Relaxed structures: InGaSe2

Biaxial strain was applied to InGaSe2 in the (001) plane. Positive strain is tensile. Indices refer to the conventional cell of the ordered crystal (I222). On the tetragonal axes of the simpler crystal in which Ga and In aren't told apart, (001) is of the type {100}. The atoms and the rest of the lattice relaxed, so that the only stress is the imposed one.

InGaSe2 (I222), -0.75% biaxial strain in the (001) plane, relaxed in r2SCAN (VASP):
{"group": "I222", "cell": {"a": 6.51, "b": 7.882, "c": 8.07}, "sites": [["Ga", "2a", 0, 0, 0], ["Ga", "2d", 0, 0.5, 0], ["In", "2b", 0, 0.5, 0.5], ["In", "2c", 0, 0, 0.5], ["Se", "8k", 0.2294, 0.3273, 0.8317]]}

InGaSe2 (I222), -0.75% biaxial strain in the (001) plane, relaxed in PBEsol (VASP):
{"group": "I222", "cell": {"a": 6.429, "b": 7.68, "c": 7.84}, "sites": [["Ga", "2a", 0, 0, 0], ["Ga", "2d", 0, 0.5, 0], ["In", "2b", 0, 0.5, 0.5], ["In", "2c", 0, 0, 0.5], ["Se", "8k", 0.2298, 0.321, 0.8248]]}

InGaSe2 (I222), +0.75% biaxial strain in the (001) plane, relaxed in r2SCAN (VASP):
{"group": "I222", "cell": {"a": 6.608, "b": 7.975, "c": 8.001}, "sites": [["Ga", "2a", 0, 0, 0], ["Ga", "2c", 0, 0, 0.5], ["In", "2b", 0, 0.5, 0.5], ["In", "2d", 0, 0.5, 0], ["Se", "8k", 0.2297, 0.168, 0.3296]]}

InGaSe2 (I222), +0.75% biaxial strain in the (001) plane, relaxed in PBEsol (VASP):
{"group": "I222", "cell": {"a": 6.526, "b": 7.758, "c": 7.796}, "sites": [["Ga", "2a", 0, 0, 0], ["Ga", "2c", 0, 0, 0.5], ["In", "2b", 0, 0.5, 0.5], ["In", "2d", 0, 0.5, 0], ["Se", "8k", 0.23, 0.1744, 0.3232]]}

InGaSe2 (I222), +1.5% biaxial strain in the (001) plane, relaxed in r2SCAN (VASP):
{"group": "I222", "cell": {"a": 6.657, "b": 7.932, "c": 8.06}, "sites": [["Ga", "2a", 0, 0, 0], ["Ga", "2c", 0, 0, 0.5], ["In", "2b", 0, 0.5, 0.5], ["In", "2d", 0, 0.5, 0], ["Se", "8k", 0.2298, 0.1679, 0.3308]]}

InGaSe2 (I222), +1.5% biaxial strain in the (001) plane, relaxed in PBEsol (VASP):
{"group": "I222", "cell": {"a": 6.575, "b": 7.719, "c": 7.854}, "sites": [["Ga", "2a", 0, 0, 0], ["Ga", "2c", 0, 0, 0.5], ["In", "2b", 0, 0.5, 0.5], ["In", "2d", 0, 0.5, 0], ["Se", "8k", 0.2301, 0.174, 0.3244]]}

InGaSe2 (I222), +1.5% biaxial strain in the (001) plane, other dimensions held, relaxed in r2SCAN (VASP):
{"group": "I222", "cell": {"a": 6.657, "b": 8.023, "c": 8.06}, "sites": [["Ga", "2a", 0, 0, 0], ["Ga", "2c", 0, 0, 0.5], ["In", "2b", 0, 0.5, 0.5], ["In", "2d", 0, 0.5, 0], ["Se", "8k", 0.2298, 0.1667, 0.3312]]}

InGaSe2 (I222), +1.5% biaxial strain in the (001) plane, other dimensions held, relaxed in PBEsol (VASP):
{"group": "I222", "cell": {"a": 6.575, "b": 7.798, "c": 7.854}, "sites": [["Ga", "2a", 0, 0, 0], ["Ga", "2c", 0, 0, 0.5], ["In", "2b", 0, 0.5, 0.5], ["In", "2d", 0, 0.5, 0], ["Se", "8k", 0.23, 0.1729, 0.3248]]}
